Relaxed structures: La3Co2Ni4

In La3Co2Ni4, one La atom in 9 (site 2 of 2) was replaced by Y or Ba. All runs used one cell of 27 atoms, in which the atoms and the lattice relaxed.

La3Co2Ni4 (C2/m), relaxed in r2SCAN+rVV10+SOC:
{"group": "C2/m", "cell": {"a": 10.699, "b": 3.962, "c": 7.99, "beta": 98.94}, "sites": [["Co", "4i", 0.1107, 0.5, 0.2774], ["La", "2a", 0, 0, 0], ["La", "4i", 0.1673, 0.5, 0.6652], ["Ni", "4i", 0.0559, 0, 0.3866], ["Ni", "4i", 0.2211, 0.5, 0.0574]]}

La3Co2Ni4 (C2/m), relaxed in HSE06:
{"group": "C2/m", "cell": {"a": 10.681, "b": 3.992, "c": 8.018, "beta": 99.85}, "sites": [["Co", "4i", 0.11, 0.5, 0.2782], ["La", "2a", 0, 0, 0], ["La", "4i", 0.1679, 0.5, 0.6649], ["Ni", "4i", 0.0557, 0, 0.3865], ["Ni", "4i", 0.2209, 0.5, 0.0582]]}

La3Co2Ni4 (C2/m), relaxed in HSE03:
{"group": "C2/m", "cell": {"a": 10.68, "b": 3.998, "c": 8.022, "beta": 99.92}, "sites": [["Co", "4i", 0.11, 0.5, 0.2782], ["La", "2a", 0, 0, 0], ["La", "4i", 0.1678, 0.5, 0.6649], ["Ni", "4i", 0.0557, 0, 0.3865], ["Ni", "4i", 0.2208, 0.5, 0.0582]]}

Y substituting for La (site 2 of 2) in La3Co2Ni4 (C2/m), 1 in 9, relaxed in r2SCAN:
27
Lattice="1.3149 0 -7.8859 5.3557 -5.9467 0.0478 -5.3557 -5.9467 -0.0478" pbc="T T T"
La 1.312 -7.926 -7.882
La -4.012 -5.947 -7.906
La 1.312 -3.968 -7.882
Ni -1.709 -7.919 -7.418
Ni 3.607 -5.947 -7.411
Ni -1.709 -3.974 -7.418
Co 2.175 -9.915 -5.658
Co 2.083 -5.947 -5.72
Co 2.175 -1.978 -5.658
La -0.92 -9.899 -5.259
Y -0.917 -5.947 -5.263
La -0.92 -1.995 -5.259
Ni 1.366 -7.921 -4.86
Ni -3.902 -5.947 -4.855
Ni 1.366 -3.973 -4.86
Ni -0.127 -7.918 -3.093
Ni -0.127 -3.975 -3.093
Ni 5.265 -5.947 -3.005
La -3.117 -7.922 -2.679
La -3.117 -3.972 -2.679
La 2.203 -5.947 -2.649
Co -0.823 -9.91 -2.2
Co -0.852 -5.947 -2.236
Co -0.823 -1.983 -2.2
Ni 3.064 -7.93 -0.426
Ni -2.259 -5.947 -0.437
Ni 3.064 -3.963 -0.426

Y substituting for La (site 2 of 2) in La3Co2Ni4 (C2/m), 1 in 9, relaxed in PBEsol:
27
Lattice="1.3598 0 -7.8031 5.2775 -5.9162 0.0038 -5.2775 -5.9162 -0.0038" pbc="T T T"
La 1.359 -7.887 -7.802
La -3.892 -5.916 -7.783
La 1.359 -3.945 -7.802
Ni 3.618 -5.916 -7.355
Ni -1.625 -7.88 -7.319
Ni -1.625 -3.953 -7.319
Co 2.103 -5.916 -5.668
Co 2.183 -9.861 -5.609
Co 2.183 -1.971 -5.609
La 4.414 -7.896 -5.187
Y -0.861 -5.916 -5.193
La 4.414 -3.936 -5.187
Ni 1.384 -7.88 -4.812
Ni -3.811 -5.916 -4.765
Ni 1.384 -3.953 -4.812
Ni -0.097 -7.877 -3.055
Ni -0.097 -3.955 -3.055
Ni 5.216 -5.916 -3.014
La -3.053 -7.884 -2.619
La 2.194 -5.916 -2.631
La -3.053 -3.949 -2.619
Co -0.79 -9.858 -2.169
Co -0.82 -5.916 -2.196
Co -0.79 -1.974 -2.169
Ni 3.023 -7.89 -0.445
Ni -2.224 -5.916 -0.413
Ni 3.023 -3.942 -0.445

Y substituting for La (site 2 of 2) in La3Co2Ni4 (C2/m), 1 in 9, relaxed in r2SCAN+rVV10+SOC:
27
Lattice="1.3213 0 -7.8504 5.3262 -5.9256 0.0383 -5.3262 -5.9256 -0.0383" pbc="T T T"
La -3.977 -5.926 -7.861
La 1.319 -7.899 -7.848
La 1.319 -3.952 -7.848
Ni -1.687 -7.891 -7.381
Ni 3.601 -5.926 -7.384
Ni -1.687 -3.96 -7.381
Co 2.084 -5.926 -5.696
Co 2.172 -9.879 -5.635
Co 2.172 -1.972 -5.635
Y -0.903 -5.926 -5.236
La 4.421 -3.94 -5.195
La -0.906 -1.985 -5.233
Ni 1.366 -7.892 -4.839
Ni -3.874 -5.926 -4.824
Ni 1.366 -3.959 -4.839
Ni -0.12 -7.89 -3.078
Ni -0.12 -3.961 -3.078
Ni 5.242 -5.926 -3
La -3.097 -7.895 -2.66
La -3.097 -3.956 -2.66
La 2.195 -5.926 -2.639
Co -0.814 -9.875 -2.188
Co -0.844 -5.926 -2.222
Co -0.814 -1.977 -2.188
Ni 3.048 -7.902 -0.428
Ni -2.246 -5.926 -0.43
Ni 3.048 -3.949 -0.428

Y substituting for La (site 2 of 2) in La3Co2Ni4 (C2/m), 1 in 9, relaxed in HSE06:
27
Lattice="1.3863 0 -7.873 5.3161 -5.9721 -0.0074 -5.3161 -5.9721 0.0074" pbc="T T T"
La -3.918 -5.972 -7.832
Ni -1.624 -7.943 -7.372
Ni 3.652 -5.972 -7.415
Ni -1.624 -4.001 -7.372
Co 2.134 -5.972 -5.731
Co 2.209 -9.98 -5.647
Co 2.209 -1.964 -5.647
La -0.874 -9.926 -5.22
Y -0.851 -5.972 -5.246
La -0.874 -2.018 -5.22
Ni 1.414 -7.977 -4.867
Ni 1.414 -3.968 -4.867
Ni -3.838 -5.972 -4.787
Ni -0.08 -7.93 -3.089
Ni -0.08 -4.014 -3.089
Ni 5.242 -5.972 -3.033
La 2.236 -5.972 -2.677
La -3.067 -7.944 -2.634
La -3.067 -4 -2.634
Co -0.794 -9.93 -2.18
Co -0.806 -5.972 -2.244
Co -0.794 -2.015 -2.18
Ni 3.047 -7.972 -0.46
Ni 3.047 -3.973 -0.46
Ni -2.239 -5.972 -0.419
La 0.002 -7.96 -0.003
La 0.002 -3.984 -0.003

Y substituting for La (site 2 of 2) in La3Co2Ni4 (C2/m), 1 in 9, relaxed in HSE03:
27
Lattice="1.3904 0 -7.8721 5.3167 -5.9771 -0.0101 -5.3167 -5.9771 0.0101" pbc="T T T"
La 1.388 -7.966 -7.871
La 1.388 -3.988 -7.871
La -3.905 -5.977 -7.835
Ni -1.622 -7.956 -7.37
Ni 3.656 -5.977 -7.417
Ni -1.622 -3.998 -7.37
Co 2.214 -9.974 -5.652
Co 2.126 -5.977 -5.72
Co 2.214 -1.98 -5.652
Y -0.857 -5.977 -5.236
La 4.45 -3.966 -5.234
La -0.866 -2.011 -5.224
Ni 1.41 -7.968 -4.86
Ni 1.41 -3.986 -4.86
Ni -3.829 -5.977 -4.794
Ni -0.084 -7.95 -3.082
Ni -0.084 -4.004 -3.082
Ni 5.255 -5.977 -3.046
La 2.228 -5.977 -2.668
La -3.062 -7.958 -2.638
La -3.062 -3.996 -2.638
Co -0.787 -9.954 -2.184
Co -0.813 -5.977 -2.233
Co -0.787 -2.001 -2.184
Ni 3.048 -7.973 -0.461
Ni 3.048 -3.982 -0.461
Ni -2.237 -5.977 -0.418

Ba substituting for La (site 2 of 2) in La3Co2Ni4 (C2/m), 1 in 9, relaxed in r2SCAN:
27
Lattice="1.2736 0 -7.9586 5.4174 -5.965 0.0865 -5.4174 -5.965 -0.0865" pbc="T T T"
La 1.27 -7.948 -7.952
La 1.27 -3.982 -7.952
Ni -1.9 -7.966 -7.613
Ni -1.9 -3.964 -7.613
Ni 3.612 -5.965 -7.46
Co 2.03 -9.926 -5.791
Co 2.03 -2.004 -5.791
Co 2.232 -5.965 -5.669
La -0.956 -9.942 -5.327
Ba -0.959 -5.965 -5.33
La -0.956 -1.988 -5.327
Ni -4.1 -5.965 -5.006
Ni 1.454 -7.956 -4.824
Ni 1.454 -3.974 -4.824
Ni -0.053 -7.959 -3.021
Ni 5.306 -5.965 -3.004
Ni -0.053 -3.971 -3.021
La -3.177 -7.956 -2.723
La -3.177 -3.974 -2.723
La 2.275 -5.965 -2.605
Co -0.84 -9.94 -2.227
Co -0.84 -1.99 -2.227
Co -0.78 -5.965 -2.138
Ni -2.386 -5.965 -0.551
Ni 3.088 -7.958 -0.421
Ni 3.088 -3.972 -0.421
La 5.378 -5.965 0.053

Ba substituting for La (site 2 of 2) in La3Co2Ni4 (C2/m), 1 in 9, relaxed in PBEsol:
27
Lattice="1.3152 0 -7.8671 5.3369 -5.9302 0.0443 -5.3369 -5.9302 -0.0443" pbc="T T T"
La 1.308 -7.898 -7.857
La 1.308 -3.963 -7.857
Ni -1.811 -7.919 -7.501
Ni -1.811 -3.942 -7.501
Ni 3.616 -5.93 -7.394
Co 2.047 -9.869 -5.728
Co 2.047 -1.991 -5.728
Co 2.235 -5.93 -5.615
La -0.903 -9.877 -5.253
Ba -0.905 -5.93 -5.255
La -0.903 -1.984 -5.253
Ni -4.001 -5.93 -4.91
Ni 1.464 -7.907 -4.773
Ni 1.464 -3.953 -4.773
Ni -0.027 -7.911 -2.985
Ni 5.25 -5.93 -3.009
Ni -0.027 -3.949 -2.985
La -3.105 -7.906 -2.668
La -3.105 -3.955 -2.668
La 2.261 -5.93 -2.59
Co -0.808 -9.883 -2.192
Co -0.808 -1.977 -2.192
Co -0.754 -5.93 -2.11
Ni -2.348 -5.93 -0.524
Ni 3.045 -7.911 -0.438
Ni 3.045 -3.949 -0.438
La 5.3 -5.93 0.013

Ba substituting for La (site 2 of 2) in La3Co2Ni4 (C2/m), 1 in 9, relaxed in r2SCAN+rVV10+SOC:
27
Lattice="1.278 0 -7.9178 5.3863 -5.9422 0.0781 -5.3863 -5.9422 -0.0781" pbc="T T T"
La 1.272 -7.916 -7.909
La 1.272 -3.969 -7.909
Ni -1.876 -7.934 -7.569
Ni -1.876 -3.95 -7.569
Ni 3.603 -5.942 -7.426
Co 2.03 -9.889 -5.761
Co 2.03 -1.995 -5.761
Co 2.224 -5.942 -5.643
La -0.943 -9.9 -5.298
Ba -0.946 -5.942 -5.301
La -0.943 -1.985 -5.298
Ni -4.068 -5.942 -4.972
Ni 1.45 -7.924 -4.8
Ni 1.45 -3.96 -4.8
Ni -0.048 -7.927 -3.007
Ni 5.28 -5.942 -2.997
Ni -0.048 -3.957 -3.007
La -3.152 -7.924 -2.706
La -3.152 -3.961 -2.706
La 2.266 -5.942 -2.594
Co -0.831 -9.902 -2.213
Co -0.831 -1.982 -2.213
Co -0.774 -5.942 -2.128
Ni -2.371 -5.942 -0.542
Ni 3.07 -7.928 -0.422
Ni 3.07 -3.957 -0.422
La 5.348 -5.942 0.045

Ba substituting for La (site 2 of 2) in La3Co2Ni4 (C2/m), 1 in 9, relaxed in HSE03:
27
Lattice="1.3706 0 -7.945 5.3665 -6.0019 0.0121 -5.3665 -6.0019 -0.0121" pbc="T T T"
La 1.368 -8 -7.941
La 1.368 -4.004 -7.941
Ni -1.789 -8.014 -7.558
Ni -1.789 -3.989 -7.558
Ni 3.677 -6.002 -7.474
Co 2.073 -9.986 -5.798
Co 2.073 -2.017 -5.798
Co 2.295 -6.002 -5.657
La 4.49 -7.992 -5.281
Ba -0.88 -6.002 -5.297
La 4.49 -4.011 -5.281
Ni -3.997 -6.002 -4.934
Ni 1.504 -8.004 -4.826
Ni 1.504 -4 -4.826
Ni 5.305 -6.002 -3.061
Ni -0.01 -8.006 -3.009
Ni -0.01 -3.997 -3.009
La -3.108 -8.012 -2.667
La -3.108 -3.991 -2.667
La 2.297 -6.002 -2.627
Co -0.798 -10.002 -2.216
Co -0.798 -2.002 -2.216
Co -0.725 -6.002 -2.112
Ni 3.071 -8.008 -0.465
Ni -2.345 -6.002 -0.518
Ni 3.071 -3.996 -0.465
La 5.325 -6.002 -0.018
